Relaxed structures: Ti3CN2

One point defect at a time was put into Ti3CN2: Ti vacancy (next to 6 N); C interstitial. The perfect cell has 24 atoms. Its lattice was held, and the atoms relaxed.

A neutral C interstitial in Ti3CN2 (P-3m1), 24-atom cell, relaxed in PBEsol (Quantum ESPRESSO):
{"group": "C2/m", "cell": {"a": 10.374, "b": 5.989, "c": 7.332, "beta": 90.0}, "sites": [["C", "2b", 0, 0.5, 0], ["C", "4e", 0.25, 0.25, 0], ["C", "4i", 0.0481, 0, 0.9486], ["N", "4i", 0.1545, 0.5, 0.3462], ["N", "4i", 0.1645, 0, 0.3351], ["N", "8j", 0.0865, 0.2506, 0.6598], ["Ti", "2c", 0, 0, 0.5], ["Ti", "2d", 0, 0.5, 0.5], ["Ti", "4f", 0.25, 0.25, 0.5], ["Ti", "4i", 0.169, 0.5, 0.8326], ["Ti", "4i", 0.1936, 0, 0.8084], ["Ti", "8j", 0.0808, 0.2541, 0.1696]]}
